Orthorhombic Cr2Co5Ge5 from first principles

The starting structure is that of V2Al5Ge5 (Cmcm), with Al replaced by Co, and V replaced by Cr.

VASP relaxed the atoms and the lattice in PBE, with PBE PAW potentials (Cr_pv, Co, Ge_d), a 520 eV cutoff, Gaussian smearing of 0.1 eV and 6×6×2 k-points along the computed cell's own vectors. The spins are collinear and spin–orbit coupling is left out, so no moment has an orbital part. An atom's moment is the part within a sphere round it, so the atoms' moments needn't add up to the cell's. In a test, such moments on V to Ni lay typically 0.2 to 0.4 μB from measured ordered moments. In a test, a search of spin orders like the one below ended with antiparallel spins for three in four known antiferromagnets, and with parallel ones for seven in eight ferromagnets.

Computing times, on virtual CPUs of a shared server
Method | k-points | Work | Runs | Total CPU time
PBE (VASP) | 6×6×2 | 1 cell of 24 atoms, relaxed | 6 | 11 h
A total includes any relaxation, mostly from another method's geometry, and further runs for band edges, spin states, other properties or references, whose cells and meshes can differ.

A machine-learned potential finds that the relaxed structure, once disturbed, distorts and gains about 64 meV per atom or more. The PBE formation energy is against the pure elements, each relaxed by the same method, and has no fitted corrections. In a test on known compounds, such values lay typically 0.05 eV per atom from measured enthalpies, and over 0.18 in one case of ten. It doesn't show whether the crystal is stable against other compounds.

The crystal is orthorhombic (Cmcm). Its 24-atom cell in extended XYZ format, in Å:
24
Lattice="2.417 -5.5274 0 2.417 5.5274 0 0 0 11.7112" pbc="T T T"
Cr 3.68 -0.778 8.783
Cr 1.154 0.778 2.928
Cr 3.68 0.778 2.928
Cr 1.154 -0.778 8.783
Co 2.417 2.218 8.783
Co 2.417 -2.218 2.928
Co 2.417 -1.994 6.46
Co 2.417 1.994 0.605
Co 2.417 1.994 5.251
Co 2.417 -1.994 11.107
Co 2.417 -4.616 7.365
Co 2.417 4.616 1.509
Co 2.417 4.616 4.346
Co 2.417 -4.616 10.202
Ge 2.417 -2.837 8.783
Ge 2.417 2.837 2.928
Ge 2.417 3.942 6.68
Ge 2.417 -3.942 0.824
Ge 2.417 -3.942 5.031
Ge 2.417 3.942 10.887
Ge 2.417 0.491 7.056
Ge 2.417 -0.491 1.2
Ge 2.417 -0.491 4.656
Ge 2.417 0.491 10.511

Spin moments in μB, in the same order of atoms:
PBE: 0.12 0.12 0.12 0.12 0.59 0.59 0.04 0.04 0.04 0.04 0.07 0.07 0.07 0.07 −0.01 −0.01 −0.01 −0.01 −0.01 −0.01 0.00 0.00 0.00 0.00

Property | Method and value
Net spin moment of the 24-atom cell | PBE gives 2.03 μB
Formation energy | PBE gives 0.016 eV/atom
Volume | PBE gives 13.04 Å³ per atom

In PBE the state given has parallel spins, and no gap or one of under 0.1 eV. Its spins started with sizes of 3 μB on Cr and 2.5 μB on Co. The crystal was first relaxed from a start with parallel spins, and one other pattern of signs was then tried at that geometry. The first state is the one given. The other had antiparallel spins that cancel, and lay 1 meV per atom of Co above it. So small a difference leaves the true order open. The relaxation kept the symmetry of the atoms and their starting spins. Any distortions of under 0.02 Å were then averaged out.